Relaxed structures: Ca4GaP

The amount of Al in Ca4GaP was varied, by putting it in place of one Ga atom in cells of 48 and 24 atoms. In each cell the atoms and the lattice relaxed.

Ca4GaP (P4/mmm), relaxed in r2SCAN+SOC (our DFT code):
{"group": "P4/mmm", "cell": {"a": 5.04, "c": 7.032}, "sites": [["Ca", "4i", 0, 0.5, 0.2486], ["Ga", "1a", 0, 0, 0], ["P", "1d", 0.5, 0.5, 0.5]]}

Ca4GaP (P4/mmm), relaxed in HSE12 (our DFT code):
{"group": "P4/mmm", "cell": {"a": 5.072, "c": 7.067}, "sites": [["Ca", "4i", 0, 0.5, 0.2481], ["Ga", "1a", 0, 0, 0], ["P", "1d", 0.5, 0.5, 0.5]]}

Ca4GaP (P4/mmm), relaxed in HSE06 (our DFT code):
{"group": "P4/mmm", "cell": {"a": 5.07, "c": 7.068}, "sites": [["Ca", "4i", 0, 0.5, 0.2485], ["Ga", "1a", 0, 0, 0], ["P", "1d", 0.5, 0.5, 0.5]]}

Ca4GaP (P4/mmm), relaxed in LDA (CP2K):
{"group": "P4/mmm", "cell": {"a": 4.939, "c": 6.91}, "sites": [["Ca", "4i", 0, 0.5, 0.2497], ["Ga", "1a", 0, 0, 0], ["P", "1d", 0.5, 0.5, 0.5]]}

Al substituting for Ga in Ca4GaP (P4/mmm), 12.5% Al, relaxed in r2SCAN (our DFT code):
{"group": "I4/mmm", "cell": {"a": 14.283, "c": 14.081}, "sites": [["Al", "2a", 0, 0, 0], ["Ca", "16m", 0.1249, 0.1249, 0.376], ["Ca", "16m", 0.1268, 0.1268, 0.1261], ["Ca", "32o", 0.1245, 0.375, 0.3758], ["Ga", "2b", 0, 0, 0.5], ["Ga", "4c", 0, 0.5, 0], ["Ga", "8h", 0.2494, 0.2494, 0.5], ["P", "16n", 0, 0.2506, 0.2504]]}

Al substituting for Ga in Ca4GaP (P4/mmm), 12.5% Al, relaxed in PBEsol (our DFT code):
{"group": "I4/mmm", "cell": {"a": 14.119, "c": 13.974}, "sites": [["Al", "2a", 0, 0, 0], ["Ca", "16m", 0.1249, 0.1249, 0.375], ["Ca", "16m", 0.1267, 0.1267, 0.1272], ["Ca", "32o", 0.1245, 0.375, 0.3748], ["Ga", "2b", 0, 0, 0.5], ["Ga", "4c", 0, 0.5, 0], ["Ga", "8h", 0.2495, 0.2495, 0.5], ["P", "16n", 0, 0.2505, 0.2504]]}

Al substituting for Ga in Ca4GaP (P4/mmm), 12.5% Al, relaxed in r2SCAN+SOC (our DFT code):
{"group": "I4/mmm", "cell": {"a": 14.283, "c": 14.081}, "sites": [["Al", "2a", 0, 0, 0], ["Ca", "16m", 0.1249, 0.1249, 0.376], ["Ca", "16m", 0.1268, 0.1268, 0.1261], ["Ca", "32o", 0.1245, 0.375, 0.3758], ["Ga", "2b", 0, 0, 0.5], ["Ga", "4c", 0, 0.5, 0], ["Ga", "8h", 0.2494, 0.2494, 0.5], ["P", "16n", 0, 0.2506, 0.2504]]}

Al substituting for Ga in Ca4GaP (P4/mmm), 12.5% Al, relaxed in HSE12 (our DFT code):
{"group": "I4/mmm", "cell": {"a": 14.374, "c": 14.146}, "sites": [["Al", "2a", 0, 0, 0], ["Ca", "16m", 0.1249, 0.1249, 0.3765], ["Ca", "16m", 0.1264, 0.1264, 0.1254], ["Ca", "32o", 0.1245, 0.375, 0.3762], ["Ga", "2b", 0, 0, 0.5], ["Ga", "4c", 0, 0.5, 0], ["Ga", "8h", 0.2496, 0.2496, 0.5], ["P", "16n", 0, 0.2505, 0.2504]]}

Al substituting for Ga in Ca4GaP (P4/mmm), 12.5% Al, relaxed in HSE06 (our DFT code):
{"group": "I4/mmm", "cell": {"a": 14.365, "c": 14.148}, "sites": [["Al", "2a", 0, 0, 0], ["Ca", "16m", 0.1249, 0.1249, 0.3762], ["Ca", "16m", 0.1265, 0.1265, 0.1257], ["Ca", "32o", 0.1246, 0.375, 0.3759], ["Ga", "2b", 0, 0, 0.5], ["Ga", "4c", 0, 0.5, 0], ["Ga", "8h", 0.2495, 0.2495, 0.5], ["P", "16n", 0, 0.2505, 0.2503]]}

Al substituting for Ga in Ca4GaP (P4/mmm), 12.5% Al, relaxed in LDA (CP2K):
{"group": "I4/mmm", "cell": {"a": 13.995, "c": 13.854}, "sites": [["Al", "2a", 0, 0, 0], ["Ca", "16m", 0.1249, 0.1249, 0.3755], ["Ca", "16m", 0.127, 0.127, 0.1269], ["Ca", "32o", 0.1244, 0.375, 0.3753], ["Ga", "2b", 0, 0, 0.5], ["Ga", "4c", 0, 0.5, 0], ["Ga", "8h", 0.2494, 0.2494, 0.5], ["P", "16n", 0, 0.2506, 0.2504]]}

Al substituting for Ga in Ca4GaP (P4/mmm), 25% Al, relaxed in r2SCAN (our DFT code):
{"group": "I4/mmm", "cell": {"a": 10.118, "c": 14.103}, "sites": [["Al", "2a", 0, 0, 0], ["Ca", "16n", 0, 0.2491, 0.3764], ["Ca", "16n", 0, 0.2533, 0.1261], ["Ga", "2b", 0, 0, 0.5], ["Ga", "4c", 0, 0.5, 0], ["P", "8f", 0.25, 0.25, 0.25]]}

Al substituting for Ga in Ca4GaP (P4/mmm), 25% Al, relaxed in PBEsol (our DFT code):
{"group": "I4/mmm", "cell": {"a": 9.999, "c": 14.003}, "sites": [["Al", "2a", 0, 0, 0], ["Ca", "16n", 0, 0.2489, 0.3756], ["Ca", "16n", 0, 0.2535, 0.1274], ["Ga", "2b", 0, 0, 0.5], ["Ga", "4c", 0, 0.5, 0], ["P", "8f", 0.25, 0.25, 0.25]]}

Al substituting for Ga in Ca4GaP (P4/mmm), 25% Al, relaxed in r2SCAN+SOC (our DFT code):
{"group": "I4/mmm", "cell": {"a": 10.119, "c": 14.104}, "sites": [["Al", "2a", 0, 0, 0], ["Ca", "16n", 0, 0.2491, 0.3764], ["Ca", "16n", 0, 0.2533, 0.1261], ["Ga", "2b", 0, 0, 0.5], ["Ga", "4c", 0, 0.5, 0], ["P", "8f", 0.25, 0.25, 0.25]]}

Al substituting for Ga in Ca4GaP (P4/mmm), 25% Al, relaxed in HSE12 (our DFT code):
{"group": "I4/mmm", "cell": {"a": 10.182, "c": 14.163}, "sites": [["Al", "2a", 0, 0, 0], ["Ca", "16n", 0, 0.2493, 0.3766], ["Ca", "16n", 0, 0.2525, 0.1253], ["Ga", "2b", 0, 0, 0.5], ["Ga", "4c", 0, 0.5, 0], ["P", "8f", 0.25, 0.25, 0.25]]}

Al substituting for Ga in Ca4GaP (P4/mmm), 25% Al, relaxed in HSE06 (our DFT code):
{"group": "I4/mmm", "cell": {"a": 10.175, "c": 14.164}, "sites": [["Al", "2a", 0, 0, 0], ["Ca", "16n", 0, 0.2493, 0.3764], ["Ca", "16n", 0, 0.2527, 0.1257], ["Ga", "2b", 0, 0, 0.5], ["Ga", "4c", 0, 0.5, 0], ["P", "8f", 0.25, 0.25, 0.25]]}

Al substituting for Ga in Ca4GaP (P4/mmm), 25% Al, relaxed in LDA (CP2K):
{"group": "I4/mmm", "cell": {"a": 9.913, "c": 13.884}, "sites": [["Al", "2a", 0, 0, 0], ["Ca", "16n", 0, 0.2487, 0.3762], ["Ca", "16n", 0, 0.2539, 0.1271], ["Ga", "2b", 0, 0, 0.5], ["Ga", "4c", 0, 0.5, 0], ["P", "8f", 0.25, 0.25, 0.25]]}
